Relaxed structures: Ba2CdS3

In Ba2CdS3, one S atom in 24 (site 1 of 3) was replaced by P, Cl or Se. All runs used one cell of 48 atoms, in which the atoms and the lattice relaxed.

Ba2CdS3 (Pnma), relaxed in r2SCAN:
{"group": "Pnma", "cell": {"a": 8.985, "b": 4.367, "c": 17.378}, "sites": [["Ba", "4c", 0.0803, 0.75, 0.2151], ["Ba", "4c", 0.2351, 0.75, 0.9576], ["Cd", "4c", 0.121, 0.75, 0.631], ["S", "4c", 0.0153, 0.75, 0.4034], ["S", "4c", 0.1216, 0.25, 0.0721], ["S", "4c", 0.1821, 0.75, 0.7745]]}

Ba2CdS3 (Pnma), relaxed in PBEsol:
{"group": "Pnma", "cell": {"a": 8.839, "b": 4.305, "c": 17.076}, "sites": [["Ba", "4c", 0.0783, 0.75, 0.2149], ["Ba", "4c", 0.2364, 0.75, 0.9583], ["Cd", "4c", 0.1218, 0.75, 0.6313], ["S", "4c", 0.0158, 0.75, 0.4043], ["S", "4c", 0.1184, 0.25, 0.0722], ["S", "4c", 0.185, 0.75, 0.7757]]}

Ba2CdS3 (Pnma), relaxed in HSE06:
{"group": "Pnma", "cell": {"a": 8.987, "b": 4.355, "c": 17.357}, "sites": [["Ba", "4c", 0.0809, 0.75, 0.2158], ["Ba", "4c", 0.2337, 0.75, 0.9576], ["Cd", "4c", 0.1202, 0.75, 0.6306], ["S", "4c", 0.017, 0.75, 0.4034], ["S", "4c", 0.1225, 0.25, 0.0722], ["S", "4c", 0.1806, 0.75, 0.7742]]}

P substituting for S (site 1 of 3) in Ba2CdS3 (Pnma), 1 in 24, spin-polarized, relaxed in r2SCAN:
48
Lattice="0 -8.7392 0 8.9955 0 0 0 4.3696 17.3853" pbc="T T T"
Ba 2.135 -7.647 0.713
Ba 2.029 -3.277 0.77
S 7.915 -7.647 1.301
S 7.903 -3.277 1.268
S 4.352 -5.451 1.662
S 4.352 -1.104 1.662
Cd 5.575 -7.647 2.266
Cd 5.582 -3.277 2.267
Ba 8.267 -5.464 3.752
Ba 8.267 -1.09 3.752
S 1.642 -7.647 3.922
S 1.63 -3.277 3.933
S 6.125 -3.277 4.768
S 6.117 1.092 4.765
Ba 3.769 -5.461 4.952
Ba 3.769 -1.094 4.952
Cd 1.081 -3.277 6.426
Cd 1.091 1.092 6.416
S 8.853 -5.464 7.014
S 8.853 -1.091 7.014
S 3.396 -3.277 7.441
S 3.398 1.092 7.445
Ba 6.611 1.092 7.944
Ba 6.606 -3.277 7.953
Ba 2.372 -5.46 9.433
Ba 2.372 -1.095 9.433
S 5.589 -5.465 9.937
S 5.589 -1.09 9.937
S 0.125 -3.277 10.371
S 0.127 1.092 10.367
Cd 7.902 -5.461 10.971
Cd 7.902 -1.093 10.971
Ba 5.205 1.092 12.346
Ba 5.211 -3.277 12.458
S 2.856 -5.46 12.608
S 2.856 -1.094 12.608
S 7.344 -1.077 13.461
S 7.344 3.262 13.461
Ba 0.746 -3.277 13.645
Ba 0.727 1.092 13.65
Cd 3.447 -1.035 15.12
Cd 3.447 3.22 15.12
S 4.617 -3.277 15.697
P 4.726 1.092 15.747
S 1.101 -1.1 16.122
S 1.101 3.285 16.122
Ba 6.931 -1.136 16.65
Ba 6.931 3.321 16.65

P substituting for S (site 1 of 3) in Ba2CdS3 (Pnma), 1 in 24, spin-polarized, relaxed in PBEsol:
48
Lattice="0 -8.6159 0 8.8471 0 0.0046 0.0089 4.3079 17.067" pbc="T T T"
Ba 2.11 -7.539 0.686
Ba 2.021 -3.231 0.731
S 7.808 -3.231 1.245
S 7.818 -7.539 1.283
S 4.279 -5.376 1.616
S 4.279 -1.086 1.616
Cd 5.493 -7.539 2.23
Cd 5.502 -3.231 2.223
Ba 8.153 -5.386 3.681
Ba 8.153 -1.076 3.681
S 1.646 -7.539 3.828
S 1.636 -3.231 3.837
S 6.053 -3.231 4.7
S 6.046 1.077 4.701
Ba 3.729 -5.383 4.866
Ba 3.729 -1.079 4.866
Cd 1.075 -3.231 6.302
Cd 1.083 1.077 6.294
S 8.707 -5.386 6.907
S 8.707 -1.076 6.907
S 3.374 -3.231 7.305
S 3.374 1.077 7.309
Ba 6.511 -3.231 7.821
Ba 6.515 1.077 7.816
Ba 2.327 -5.383 9.252
Ba 2.327 -1.079 9.252
S 5.47 -5.387 9.762
S 5.47 -1.075 9.762
S 0.129 -3.231 10.166
S 0.135 1.077 10.161
Cd 7.767 -5.386 10.778
Cd 7.767 -1.076 10.778
Ba 5.104 1.077 12.143
Ba 5.112 -3.231 12.232
S 2.787 -5.381 12.362
S 2.787 -1.081 12.362
S 7.202 -1.062 13.24
S 7.202 3.216 13.24
Ba 0.722 -3.231 13.402
Ba 0.702 1.077 13.406
Cd 3.393 -1.01 14.844
Cd 3.393 3.164 14.844
S 4.546 -3.231 15.426
P 4.665 1.077 15.489
S 1.061 -1.087 15.823
S 1.061 3.241 15.823
Ba 6.805 -1.12 16.359
Ba 6.805 3.274 16.359

P substituting for S (site 1 of 3) in Ba2CdS3 (Pnma), 1 in 24, spin-polarized, relaxed in HSE06:
48
Lattice="0 -8.7135 0 8.9988 0 -0.0023 -0.0045 4.3568 17.3644" pbc="T T T"
Ba 2.123 -7.624 0.715
Ba 2.01 -3.268 0.776
S 7.908 -7.624 1.299
S 7.898 -3.268 1.268
S 4.335 -5.435 1.659
S 4.335 -1.1 1.659
Cd 5.567 -7.624 2.254
Cd 5.574 -3.268 2.253
Ba 8.26 -5.449 3.757
Ba 8.26 -1.086 3.757
S 1.625 -7.624 3.922
S 1.614 -3.268 3.931
S 6.11 -3.268 4.755
S 6.102 1.089 4.753
Ba 3.761 -5.445 4.933
Ba 3.761 -1.091 4.933
Cd 1.072 -3.268 6.423
Cd 1.081 1.089 6.414
S 8.838 -5.447 7.003
S 8.838 -1.088 7.003
S 3.387 -3.268 7.429
S 3.389 1.089 7.434
Ba 6.592 -3.268 7.941
Ba 6.599 1.089 7.931
Ba 2.384 -5.444 9.421
Ba 2.384 -1.092 9.421
S 5.598 -5.45 9.925
S 5.598 -1.085 9.925
S 0.14 -3.268 10.357
S 0.142 1.089 10.355
Cd 7.912 -5.445 10.95
Cd 7.912 -1.091 10.95
Ba 5.212 1.089 12.333
Ba 5.218 -3.268 12.455
S 2.871 -5.445 12.597
S 2.871 -1.09 12.597
S 7.358 -1.074 13.438
S 7.358 3.252 13.438
Ba 0.751 -3.268 13.618
Ba 0.732 1.089 13.623
Cd 3.451 -1.04 15.109
Cd 3.451 3.219 15.109
S 4.636 -3.268 15.68
P 4.742 1.089 15.735
S 1.105 -1.097 16.102
S 1.105 3.275 16.102
Ba 6.947 -1.13 16.625
Ba 6.947 3.309 16.625

Cl substituting for S (site 1 of 3) in Ba2CdS3 (Pnma), 1 in 24, relaxed in r2SCAN:
48
Lattice="0 -8.8197 0 8.9658 0 0.0009 0.0017 4.4099 17.3675" pbc="T T T"
Ba 2.121 -7.717 0.753
Ba 2.06 -3.307 0.794
S 7.867 -3.307 1.247
S 7.885 -7.717 1.272
S 4.367 -5.498 1.652
S 4.367 -1.117 1.652
Cd 5.545 -7.717 2.276
Cd 5.552 -3.307 2.3
Ba 8.243 -5.516 3.764
Ba 8.243 -1.099 3.764
S 1.64 -7.717 3.915
S 1.629 -3.307 3.921
S 6.121 -3.307 4.781
S 6.111 1.102 4.766
Ba 3.764 -5.512 4.948
Ba 3.764 -1.102 4.948
Cd 1.07 -3.307 6.414
Cd 1.077 1.102 6.409
S 8.839 -5.513 7.004
S 8.839 -1.101 7.004
S 3.388 -3.307 7.43
S 3.391 1.102 7.434
Ba 6.596 1.102 7.945
Ba 6.593 -3.307 7.958
Ba 2.357 -5.509 9.395
Ba 2.357 -1.105 9.395
S 5.572 -5.518 9.93
S 5.572 -1.097 9.93
S 0.105 -3.307 10.38
S 0.128 1.102 10.373
Cd 7.887 -5.523 10.961
Cd 7.887 -1.092 10.961
Ba 5.199 1.102 12.335
Ba 5.209 -3.307 12.401
S 2.851 -5.515 12.598
S 2.851 -1.1 12.598
S 7.306 -1.077 13.461
S 7.306 3.282 13.461
Ba 0.655 -3.307 13.586
Ba 0.713 1.102 13.624
Cd 3.39 -1.264 15.064
Cd 3.39 3.469 15.064
S 4.694 -3.307 15.708
Cl 4.67 1.102 15.672
S 1.119 -1.094 16.124
S 1.119 3.299 16.124
Ba 6.91 -1.134 16.673
Ba 6.91 3.339 16.673

Cl substituting for S (site 1 of 3) in Ba2CdS3 (Pnma), 1 in 24, relaxed in PBEsol:
48
Lattice="0 -8.6863 0 8.8218 0 0.0012 0.0024 4.3431 17.0663" pbc="T T T"
Ba 2.096 -7.601 0.727
Ba 2.039 -3.257 0.769
S 7.771 -3.257 1.233
S 7.786 -7.601 1.251
S 4.294 -5.415 1.604
S 4.294 -1.1 1.604
Cd 5.464 -7.601 2.242
Cd 5.47 -3.257 2.269
Ba 8.13 -5.432 3.698
Ba 8.13 -1.082 3.698
S 1.637 -7.601 3.827
S 1.628 -3.257 3.834
S 6.047 -3.257 4.721
S 6.037 1.086 4.704
Ba 3.723 -5.429 4.864
Ba 3.723 -1.086 4.864
Cd 1.061 -3.257 6.299
Cd 1.069 1.086 6.294
S 8.691 -5.43 6.899
S 8.691 -1.084 6.899
S 3.363 -3.257 7.3
S 3.365 1.086 7.305
Ba 6.499 -3.257 7.832
Ba 6.501 1.086 7.817
Ba 2.311 -5.426 9.223
Ba 2.311 -1.089 9.223
S 5.455 -5.434 9.759
S 5.455 -1.081 9.759
S 0.11 -3.257 10.184
S 0.134 1.086 10.177
Cd 7.753 -5.44 10.779
Cd 7.753 -1.075 10.779
Ba 5.096 1.086 12.119
Ba 5.108 -3.257 12.184
S 2.779 -5.429 12.357
S 2.779 -1.085 12.357
S 7.163 -1.06 13.249
S 7.163 3.231 13.249
Ba 0.624 -3.257 13.355
Ba 0.684 1.086 13.391
Cd 3.328 -1.249 14.793
Cd 3.328 3.421 14.793
Cl 4.578 1.086 15.404
S 4.627 -3.257 15.456
S 1.075 -1.077 15.842
S 1.075 3.248 15.842
Ba 6.79 -1.113 16.398
Ba 6.79 3.285 16.398

Cl substituting for S (site 1 of 3) in Ba2CdS3 (Pnma), 1 in 24, relaxed in HSE06:
48
Lattice="0 -8.7913 0 8.9766 0 -0.0027 -0.0053 4.3956 17.353" pbc="T T T"
Ba 2.107 -7.692 0.751
Ba 2.035 -3.297 0.798
S 7.863 -3.297 1.244
S 7.882 -7.692 1.276
S 4.347 -5.482 1.661
S 4.347 -1.111 1.661
Cd 5.546 -7.692 2.269
Cd 5.552 -3.297 2.289
Ba 8.24 -5.499 3.77
Ba 8.24 -1.095 3.77
S 1.62 -7.692 3.919
S 1.608 -3.297 3.924
S 6.109 -3.297 4.771
S 6.1 1.099 4.761
Ba 3.758 -5.495 4.933
Ba 3.758 -1.099 4.933
Cd 1.063 -3.297 6.417
Cd 1.071 1.099 6.411
S 8.83 -5.496 6.994
S 8.83 -1.098 6.994
S 3.381 -3.297 7.421
S 3.383 1.099 7.426
Ba 6.587 1.099 7.936
Ba 6.585 -3.297 7.951
Ba 2.371 -5.492 9.387
Ba 2.371 -1.102 9.387
S 5.581 -5.501 9.921
S 5.581 -1.092 9.921
S 0.117 -3.297 10.358
S 0.142 1.099 10.356
Cd 7.898 -5.504 10.937
Cd 7.898 -1.089 10.937
Ba 5.208 1.099 12.333
Ba 5.214 -3.297 12.41
S 2.854 -5.496 12.588
S 2.854 -1.098 12.588
S 7.332 -1.076 13.432
S 7.332 3.274 13.432
Ba 0.662 -3.297 13.557
Ba 0.72 1.099 13.6
Cd 3.4 -1.25 15.061
Cd 3.4 3.448 15.061
S 4.707 -3.297 15.689
Cl 4.738 1.099 15.66
S 1.118 -1.093 16.109
S 1.118 3.291 16.109
Ba 6.928 -1.136 16.646
Ba 6.928 3.334 16.646

Se substituting for S (site 1 of 3) in Ba2CdS3 (Pnma), 1 in 24, relaxed in r2SCAN:
48
Lattice="0 -8.7557 0 8.9947 0 0.0006 0.0012 4.3778 17.4027" pbc="T T T"
Ba 2.097 -3.283 0.75
Ba 2.122 -7.661 0.754
S 7.908 -7.661 1.288
S 7.901 -3.283 1.258
S 4.359 -5.477 1.701
S 4.359 -1.09 1.701
Cd 5.584 -7.661 2.296
Cd 5.584 -3.283 2.273
Ba 8.27 -5.471 3.757
Ba 8.27 -1.096 3.757
S 1.636 -7.661 3.934
S 1.634 -3.283 3.932
S 6.132 -3.283 4.775
S 6.135 1.094 4.79
Ba 3.774 -5.472 4.961
Ba 3.774 -1.095 4.961
Cd 1.088 -3.283 6.426
Cd 1.089 1.094 6.426
S 8.86 -5.472 7.023
S 8.86 -1.095 7.023
S 3.401 -3.283 7.447
S 3.401 1.094 7.451
Ba 6.612 -3.283 7.959
Ba 6.613 1.094 7.961
Ba 2.379 -5.47 9.432
Ba 2.379 -1.097 9.432
S 5.594 -5.472 9.948
S 5.594 -1.095 9.948
S 0.128 -3.283 10.37
S 0.139 1.094 10.381
Cd 7.908 -5.475 10.973
Cd 7.908 -1.092 10.973
Ba 5.227 -3.283 12.432
Ba 5.22 1.094 12.412
S 2.854 -5.461 12.61
S 2.854 -1.106 12.61
S 7.359 -1.09 13.466
S 7.359 3.279 13.466
Ba 0.702 -3.283 13.633
Ba 0.73 1.094 13.659
Cd 3.388 -1.156 15.101
Cd 3.388 3.345 15.101
S 4.66 -3.283 15.721
Se 4.647 1.094 15.758
S 1.091 -1.112 16.15
S 1.091 3.301 16.15
Ba 6.923 -1.121 16.677
Ba 6.923 3.31 16.677

Se substituting for S (site 1 of 3) in Ba2CdS3 (Pnma), 1 in 24, relaxed in PBEsol:
48
Lattice="0 -8.6304 0 8.8502 0 0.0006 0.0012 4.3152 17.0951" pbc="T T T"
Ba 2.1 -7.552 0.728
Ba 2.07 -3.236 0.727
S 7.802 -3.236 1.237
S 7.811 -7.552 1.269
S 4.285 -5.399 1.651
S 4.285 -1.074 1.651
Cd 5.5 -3.236 2.236
Cd 5.5 -7.552 2.258
Ba 8.153 -5.393 3.689
Ba 8.153 -1.08 3.689
S 1.635 -7.552 3.843
S 1.632 -3.236 3.842
S 6.057 -3.236 4.71
S 6.061 1.079 4.725
Ba 3.73 -5.394 4.875
Ba 3.73 -1.079 4.875
Cd 1.077 -3.236 6.309
Cd 1.078 1.079 6.308
S 8.712 -5.394 6.915
S 8.712 -1.079 6.915
S 3.375 -3.236 7.313
S 3.375 1.079 7.317
Ba 6.516 -3.236 7.829
Ba 6.518 1.079 7.833
Ba 2.33 -5.392 9.254
Ba 2.33 -1.081 9.254
S 5.476 -5.393 9.774
S 5.476 -1.08 9.774
S 0.131 -3.236 10.17
S 0.142 1.079 10.182
Cd 7.774 -5.396 10.784
Cd 7.774 -1.077 10.784
Ba 5.126 -3.236 12.21
Ba 5.119 1.079 12.19
S 2.783 -5.383 12.366
S 2.783 -1.09 12.366
S 7.215 -1.074 13.25
S 7.215 3.231 13.25
Ba 0.674 -3.236 13.395
Ba 0.701 1.079 13.421
Cd 3.327 -1.14 14.829
Cd 3.327 3.298 14.829
S 4.59 -3.236 15.46
Se 4.58 1.079 15.497
S 1.046 -1.096 15.863
S 1.046 3.254 15.863
Ba 6.802 -1.108 16.394
Ba 6.802 3.265 16.394

Se substituting for S (site 1 of 3) in Ba2CdS3 (Pnma), 1 in 24, relaxed in HSE06:
48
Lattice="0 -8.7304 0 8.9967 0 0.0006 0.0011 4.3652 17.3803" pbc="T T T"
Ba 2.087 -3.274 0.746
Ba 2.108 -7.639 0.756
S 7.901 -7.639 1.287
S 7.896 -3.274 1.258
S 4.343 -5.462 1.7
S 4.343 -1.086 1.7
Cd 5.577 -7.639 2.286
Cd 5.578 -3.274 2.263
Ba 8.265 -5.455 3.764
Ba 8.265 -1.093 3.764
S 1.623 -7.639 3.933
S 1.62 -3.274 3.931
S 6.12 -3.274 4.764
S 6.123 1.091 4.779
Ba 3.769 -5.456 4.942
Ba 3.769 -1.092 4.942
Cd 1.081 -3.274 6.423
Cd 1.081 1.091 6.424
S 8.846 -5.456 7.014
S 8.846 -1.092 7.014
S 3.395 -3.274 7.435
S 3.394 1.091 7.439
Ba 6.601 -3.274 7.948
Ba 6.601 1.091 7.949
Ba 2.392 -5.454 9.42
Ba 2.392 -1.093 9.42
S 5.602 -5.456 9.938
S 5.602 -1.091 9.938
S 0.143 -3.274 10.357
S 0.155 1.091 10.368
Cd 7.917 -5.459 10.952
Cd 7.917 -1.088 10.952
Ba 5.234 -3.274 12.426
Ba 5.227 1.091 12.408
S 2.868 -5.445 12.599
S 2.868 -1.103 12.599
S 7.374 -1.087 13.444
S 7.374 3.269 13.444
Ba 0.707 -3.274 13.603
Ba 0.736 1.091 13.629
Cd 3.396 -1.154 15.089
Cd 3.396 3.337 15.089
S 4.678 -3.274 15.699
Se 4.661 1.091 15.746
S 1.098 -1.11 16.127
S 1.098 3.293 16.127
Ba 6.939 -1.118 16.654
Ba 6.939 3.3 16.654
